Computed properties of GeScBiTe4 (I-4m2)

This crystal was derived from GeSb2Se4 (I-4m2; itself made from GeSb2Te4 by substitution) by replacing Se by Te, then replacing Sb by Sc, then replacing 50% of the Sc by Bi in an ordered pattern.

r2SCAN: meta-GGA DFT (our DFT code), gave the structure
PBEsol: plane-wave DFT (our DFT code), relaxed for itself
PET-OMAD-S: machine-learned potential, relaxed for itself
LDA: plane-wave DFT (GPAW), relaxed for itself

Computing times, on virtual CPUs of a shared Intel Xeon (Granite Rapids) server
Method | k-points | One run
r2SCAN (our DFT code) | 6×6×6 | 3.1 min on 1 CPU
r2SCAN (VASP) | 6×6×6 | not given
PBEsol (our DFT code) | 6×6×6 | 2.9 min on 1 CPU
LDA (GPAW) | 6×6×6 | not given
r2SCAN+SOC (our DFT code) | 6×6×6 | 2 min on 8 CPUs
mBJ (VASP) | 6×6×6 | not given
PBE0 (our DFT code) | 3×3×3 | 1.9 min on 2 CPUs
PET-OMAD-S | n/a | under 1 s on 1 CPU
One run is the wall time to compute the 7-atom cell from scratch, at fixed geometry with those k-points, plus any analysis of its bands, orbitals and charges, which differs between methods.

A machine-learned potential finds that this structure, once disturbed, distorts and gains at least 16 meV per atom.

data_GeScBiTe4
_symmetry_space_group_name_H-M 'I-4m2'
_symmetry_Int_Tables_number 119
_cell_length_a 6.069
_cell_length_b 6.069
_cell_length_c 12.077
_cell_angle_alpha 90
_cell_angle_beta 90
_cell_angle_gamma 90
loop_
_atom_site_label
_atom_site_fract_x
_atom_site_fract_y
_atom_site_fract_z
Ge1 0 0 0
Te1 0.5 0 0.008
Te2 0 0 0.2423
Bi1 0 0 0.5
Sc1 0.5 0 0.25

Sc has 6 Te at 2.92 to 3.04 Å; Ge has 6 Te at 2.93 to 3.04 Å; Bi has 6 Te at 3.04 to 3.11 Å.

Method | Formation energy (eV/atom) | Volume per atom (Å³)
r2SCAN | −0.480 | 31.77
PBEsol | −0.410 | 30.62
PET-OMAD-S | −0.407 | 30.62
LDA | −0.408 | 29.68

It has no band gap in r2SCAN.

At 0 K, r2SCAN finds it unstable, with imaginary vibration at the zone centre (down to 106i cm⁻¹).